Mg2CdSnS4 (R3m)

This crystal was modelled from Mg2CdZnO4 (R3m; itself made from Mg3ZnO4 by substitution) by replacing O by S, then replacing Zn by Sn.

How was it computed?
We optimised the atoms and lattice with plane-wave r2SCAN, keeping the symmetry. For comparison we relaxed it with the hybrid HSE06, PBEsol and the machine-learned potential PET-MAD-S 1.6.

Computing times, on virtual CPUs of a shared AMD EPYC server
Method | k-points | One run
r2SCAN | 12×12×12 | 4.3 min on 1 CPU
PBEsol | 12×12×12 | 2.8 min on 1 CPU
r2SCAN+SOC | 12×12×12 | 4.4 min on 4 CPUs
HSE06 | 11×11×11 | 78 s on 16 CPUs
PET-MAD-S 1.6 | n/a | under 1 s on 1 CPU
One run is the wall time to compute the 8-atom cell from scratch, at fixed geometry with those k-points, plus any analysis of its bands, orbitals and charges, which differs between methods.

The formation energy's elemental references include the S8 molecule.

Where are the atoms?
The crystal is trigonal (R3m). Its primitive cell in extended XYZ format, in Å:
8
Lattice="1.9118 3.3113 0 -1.9118 3.3113 0 0 -2.2075 12.6954" pbc="T T T"
S 0 0 4.943
S 0 2.208 1.767
S 0 2.208 10.782
S 0 4.415 7.872
Mg 0 0 9.355
Mg 0 2.208 6.406
Sn 0 4.415 12.653
Cd 0 4.415 3.351

Mg has 6 S at 2.63 to 2.66 Å; Cd has 6 S at 2.72 Å; Sn has 6 S at 2.85 to 2.89 Å.

What does the calculation predict?
Property | r2SCAN | HSE06 | PBEsol | PET-MAD-S 1.6
Band gap (eV) | 1.18 | 1.49 | 0.75 | n/a
Formation energy (eV/atom) | −1.095 | −1.005 | −0.972 | −1.115
Volume per atom (Å³) | 20.09 | 20.03 | 19.64 | 20.01
Bulk modulus (GPa) | n/a | n/a | 75 | 72
Harmonic-mean electron mass (m_e) | 0.326 | 0.304 | 0.298 | n/a
Harmonic-mean hole mass (m_e) | 0.74 | 0.70 | 0.68 | n/a
Shear modulus (GPa) | n/a | n/a | 37 | 38

In r2SCAN the gap is indirect; the valence edge is mainly S p and Sn s; the conduction edge is mainly Cd s, Mg s and Sn p.

What is known of its stability?
At 0 K, r2SCAN finds no imaginary vibration at the zone centre.